Crystal record: Sb2CO (P-6m2)

Sb2CO was derived from W2CO (P-6m2; itself made from MoN by substitution) by replacing W by Sb.

Method
Structure relaxed by PBEsol in the program VASP. Relaxed separately: the machine-learned potential PET-OMat-S.

Computing times, on virtual CPUs of a shared server
Method | k-points | One run
PBEsol (VASP) | 15×15×6 | 35 s on 1 CPU
LAK (VASP) | 15×15×6 | 2.5 min on 1 CPU
PET-OMat-S | n/a | under 1 s on 1 CPU
One run is the wall time to compute the 4-atom cell from scratch, at fixed geometry with those k-points, plus any analysis of its bands, orbitals and charges, which differs between methods.

A machine-learned potential finds that this structure, once disturbed, distorts and gains at least 421 meV per atom. The density of states is a broadened average over interpolated bands, and can be 20% or more from the value at the Fermi level itself. The formation energy's elemental references include diamond-cubic C. The Fermi velocity is from interpolated bands, which at times puts it 10 to 20% too low.

Properties
Property | Method and value
Formation energy (eV/atom) | PBEsol gives 0.492
Volume per atom (Å³) | PBEsol gives 15.44, PET-OMat-S gives 16.13
Density of states at E_F (states/eV per atom) | PBEsol gives 0.20
Mean Fermi velocity (10⁵ m/s) | PBEsol gives 7.6

It has no band gap in PBEsol.

Stability
At 0 K, PET-OMat-S finds it unstable, with imaginary vibration at the zone centre (down to 276i cm⁻¹). In PBEsol it is unstable against its elements.

Structure
The crystal is hexagonal (P-6m2). Its primitive cell in JSON:
{"lattice_angstrom": [[3.3631, 0.0, 0.0], [-1.6816, 2.9125, 0.0], [0.0, 0.0, 6.3061]], "species": ["C", "O", "Sb", "Sb"], "fractional": [[0.6667, 0.3333, 0.0], [0.3333, 0.6667, 0.5], [0.0, 0.0, 0.7619], [0.0, 0.0, 0.2381]]}